MgPd2O3 (C2/m)

This crystal was built from MgNi2O3 (Immm) by rearranging the Mg and Ni atoms into a pattern of space group C2/m, then replacing Ni by Pd.

How was it computed?
Structure relaxed by r2SCAN in the program VASP. Also run on that structure: GAM (VASP). Relaxed separately: PBEsol (VASP) and the machine-learned potential PET-OMat-S.

Computing times, on virtual CPUs of a shared Intel Xeon server
Method | k-points | One run
r2SCAN (VASP) | 8×8×7 | not given
r2SCAN (GPAW) | 8×8×7 | 25 min on 8 CPUs
PBEsol (VASP) | 8×8×7 | not given
GAM (VASP) | 8×8×7 | not given
HSE06 (VASP) | 5×5×4 | not given
PET-OMat-S | n/a | under 1 s on 1 CPU
PBEsol+DMFT (w2dynamics) | 8×8×6 | not given
One run is the wall time to compute the 12-atom cell from scratch, at fixed geometry with those k-points, plus any analysis of its bands, orbitals and charges, which differs between methods. DMFT's k-points and times are for primitive cells, which can have fewer atoms, and one run covers its bands and all the iterations of its loop.

The cell's proportions changed by 30% as it relaxed. A machine-learned potential finds that this structure, once disturbed, distorts and gains at least 87 meV per atom. GAM is a nonseparable gradient functional of the Minnesota family, made for molecules, including those with transition metals. The density of states is a broadened average over interpolated bands, and can be 20% or more from the value at the Fermi level itself.

What does the calculation predict?
Property | r2SCAN | PBEsol | PET-OMat-S | GAM
Formation energy (eV/atom) | −1.218 | −1.086 | n/a | n/a
Volume per atom (Å³) | 11.06 | 10.94 | 11.43 | n/a
Density of states within 0.4 eV of E_F (states/eV per atom) | 0.30 | 0.39 | n/a | 0.37

It has no band gap in r2SCAN, and the states at the Fermi level are mainly Pd d. Dynamical mean-field theory (PBEsol+DMFT in w2dynamics; U = 5.2 eV and J = 0.7 eV on Pd d; a static U of 8 eV on O p) describes the paramagnet at 600 K. Such results depend on U and J, and some true Mott insulators stay metals. The paramagnet is a bad metal, in which d electrons of Pd scatter too strongly to form quasiparticles, so it has no mass enhancement. It has unscreened d moments of up to 1.4 μB. These are doubtful, since the loop parted the Pd sites' d counts by 0.4 electrons, which may be an artefact of its fixed density.

What is known of its stability?
At 0 K, PET-OMat-S finds it unstable against strain.

Where are the atoms?
The crystal is monoclinic, C2/m (No. 12), with a = 5.750 Å, b = 8.820 Å, c = 5.795 Å, β = 115.4°. Its sites are O 8j (0.388, 0.173, 0.226), 4i (0.107, 0, 0.796); Mg 4g (0, 0.173, 0); Pd 4h (0, 0.162, 1/2), 2b (0, 1/2, 0), 2d (0, 1/2, 1/2).